Relaxed structures: Ba2AlSbO6

In Ba2AlSbO6, one Al atom in 4 was replaced by Zn or Cd. All runs used one cell of 40 atoms, in which the atoms and the lattice relaxed.

Ba2AlSbO6 (Fm-3m), relaxed in LDA (SIESTA):
{"group": "Fm-3m", "cell": {"a": 7.923}, "sites": [["Al", "4a", 0, 0, 0], ["Ba", "8c", 0.25, 0.25, 0.25], ["O", "24e", 0, 0, 0.2449], ["Sb", "4b", 0, 0, 0.5]]}

Zn substituting for Al in Ba2AlSbO6 (Fm-3m), 1 in 4, relaxed in r2SCAN (VASP):
{"group": "Pm-3m", "cell": {"a": 8.029}, "sites": [["Al", "3c", 0, 0.5, 0.5], ["Ba", "8g", 0.2492, 0.2492, 0.2492], ["O", "6e", 0, 0, 0.259], ["O", "6f", 0.2489, 0.5, 0.5], ["O", "12h", 0, 0.2549, 0.5], ["Sb", "1b", 0.5, 0.5, 0.5], ["Sb", "3d", 0, 0, 0.5], ["Zn", "1a", 0, 0, 0]]}

Zn substituting for Al in Ba2AlSbO6 (Fm-3m), 1 in 4, relaxed in PBEsol (VASP):
{"group": "Pm-3m", "cell": {"a": 8.005}, "sites": [["Al", "3c", 0, 0.5, 0.5], ["Ba", "8g", 0.2492, 0.2492, 0.2492], ["O", "6e", 0, 0, 0.2572], ["O", "6f", 0.248, 0.5, 0.5], ["O", "12h", 0, 0.2555, 0.5], ["Sb", "1b", 0.5, 0.5, 0.5], ["Sb", "3d", 0, 0, 0.5], ["Zn", "1a", 0, 0, 0]]}

Zn substituting for Al in Ba2AlSbO6 (Fm-3m), 1 in 4, relaxed in LDA (SIESTA):
{"group": "Pm-3m", "cell": {"a": 7.973}, "sites": [["Al", "3c", 0, 0.5, 0.5], ["Ba", "8g", 0.2492, 0.2492, 0.2492], ["O", "6e", 0, 0, 0.2549], ["O", "6f", 0.246, 0.5, 0.5], ["O", "12h", 0, 0.2573, 0.5], ["Sb", "1b", 0.5, 0.5, 0.5], ["Sb", "3d", 0, 0, 0.5], ["Zn", "1a", 0, 0, 0]]}

Cd substituting for Al in Ba2AlSbO6 (Fm-3m), 1 in 4, relaxed in r2SCAN (VASP):
{"group": "Pm-3m", "cell": {"a": 8.097}, "sites": [["Al", "3c", 0, 0.5, 0.5], ["Ba", "8g", 0.2511, 0.2511, 0.2511], ["Cd", "1a", 0, 0, 0], ["O", "6e", 0, 0, 0.2666], ["O", "6f", 0.2503, 0.5, 0.5], ["O", "12h", 0, 0.2559, 0.5], ["Sb", "1b", 0.5, 0.5, 0.5], ["Sb", "3d", 0, 0, 0.5]]}

Cd substituting for Al in Ba2AlSbO6 (Fm-3m), 1 in 4, relaxed in PBEsol (VASP):
{"group": "Pm-3m", "cell": {"a": 8.074}, "sites": [["Al", "3c", 0, 0.5, 0.5], ["Ba", "8g", 0.2511, 0.2511, 0.2511], ["Cd", "1a", 0, 0, 0], ["O", "6e", 0, 0, 0.2649], ["O", "6f", 0.2493, 0.5, 0.5], ["O", "12h", 0, 0.2565, 0.5], ["Sb", "1b", 0.5, 0.5, 0.5], ["Sb", "3d", 0, 0, 0.5]]}

Cd substituting for Al in Ba2AlSbO6 (Fm-3m), 1 in 4, relaxed in LDA (SIESTA):
{"group": "Pm-3m", "cell": {"a": 8.039}, "sites": [["Al", "3c", 0, 0.5, 0.5], ["Ba", "8g", 0.2509, 0.2509, 0.2509], ["Cd", "1a", 0, 0, 0], ["O", "6e", 0, 0, 0.2629], ["O", "6f", 0.2472, 0.5, 0.5], ["O", "12h", 0, 0.2583, 0.5], ["Sb", "1b", 0.5, 0.5, 0.5], ["Sb", "3d", 0, 0, 0.5]]}
